Computed properties of IrPd3Zn4 (P4/mmm)

The starting structure is a calculated one from the Alexandria database (agm005948713).

Method
Structure relaxed by r2SCAN in the program VASP. Relaxed separately: the machine-learned potential PET-OMat-S and optPBE-vdW (VASP).

Computing times, on virtual CPUs of a shared Intel Xeon server
Method | k-points | One run
r2SCAN (VASP) | 12×12×3 | not given
r2SCAN (GPAW) | 12×12×3 | 21 min on 8 CPUs
optPBE-vdW (VASP) | 12×12×3 | not given
PET-OMat-S | n/a | under 1 s on 1 CPU
One run is the wall time to compute the 8-atom cell from scratch, at fixed geometry with those k-points, plus any analysis of its bands, orbitals and charges, which differs between methods.

optPBE-vdW is a nonlocal van der Waals functional whose exchange was fitted to molecular dimers. The density of states is a broadened average over interpolated bands, and can be 20% or more from the value at the Fermi level itself.

Properties
Method | Volume per atom (Å³) | Bulk modulus (GPa) | Density of states at E_F (states/eV per atom)
r2SCAN | 13.88 | n/a | 0.24
PET-OMat-S | 14.31 | 151 | n/a
optPBE-vdW | 14.48 | n/a | 0.27

It has no band gap in r2SCAN.

Stability
At 0 K, PET-OMat-S finds no imaginary vibration in a supercell of 32 atoms.

Structure
The crystal is tetragonal (P4/mmm). Its primitive cell in POSCAR format:
IrPd3Zn4
1.0
3.0515 0 0
0 3.0515 0
0 0 11.9218
Zn Pd Ir
4 3 1
Direct
0.5 0.5 0.121
0.5 0.5 0.879
0.5 0.5 0.3737
0.5 0.5 0.6263
0 0 0.5
0 0 0.2506
0 0 0.7494
0 0 0